Relaxed structures: YPb2TaO6

A uniaxial stress strained YPb2TaO6 along [010]. Positive strain is tensile. Indices refer to the conventional cell of the ordered crystal (Amm2). The atoms and the rest of the lattice relaxed, so that the only stress is the imposed one.

YPb2TaO6 (Amm2), +1.5% uniaxial strain along [010], relaxed in PBE:
{"group": "Amm2", "cell": {"a": 8.098, "b": 6.293, "c": 6.41}, "sites": [["O", "4c", 0.2736, 0, 0.5747], ["O", "4d", 0, 0.2178, 0.8077], ["O", "4e", 0.5, 0.2329, 0.2989], ["Pb", "4c", 0.2294, 0, 0.9346], ["Ta", "2b", 0.5, 0, 0.4753], ["Y", "2a", 0, 0, 0.5069]]}

YPb2TaO6 (Amm2), +3% uniaxial strain along [010], relaxed in PBE:
{"group": "Amm2", "cell": {"a": 8.059, "b": 6.386, "c": 6.404}, "sites": [["O", "4c", 0.2737, 0, 0.5756], ["O", "4d", 0, 0.2167, 0.8097], ["O", "4e", 0.5, 0.2299, 0.2973], ["Pb", "4c", 0.2294, 0, 0.935], ["Ta", "2b", 0.5, 0, 0.4728], ["Y", "2a", 0, 0, 0.5058]]}

YPb2TaO6 (Amm2), +4.5% uniaxial strain along [010], relaxed in PBE:
{"group": "Amm2", "cell": {"a": 8.018, "b": 6.479, "c": 6.403}, "sites": [["O", "4c", 0.2738, 0, 0.5766], ["O", "4d", 0, 0.2158, 0.8119], ["O", "4e", 0.5, 0.2269, 0.2957], ["Pb", "4c", 0.2295, 0, 0.9353], ["Ta", "2b", 0.5, 0, 0.4702], ["Y", "2a", 0, 0, 0.5049]]}

YPb2TaO6 (Amm2), +4.5% uniaxial strain along [010], other dimensions held, relaxed in PBE:
{"group": "Amm2", "cell": {"a": 8.138, "b": 6.479, "c": 6.422}, "sites": [["O", "4c", 0.2739, 0, 0.5749], ["O", "4d", 0, 0.2158, 0.8117], ["O", "4e", 0.5, 0.2264, 0.2988], ["Pb", "4c", 0.2281, 0, 0.9323], ["Ta", "2b", 0.5, 0, 0.4729], ["Y", "2a", 0, 0, 0.5056]]}
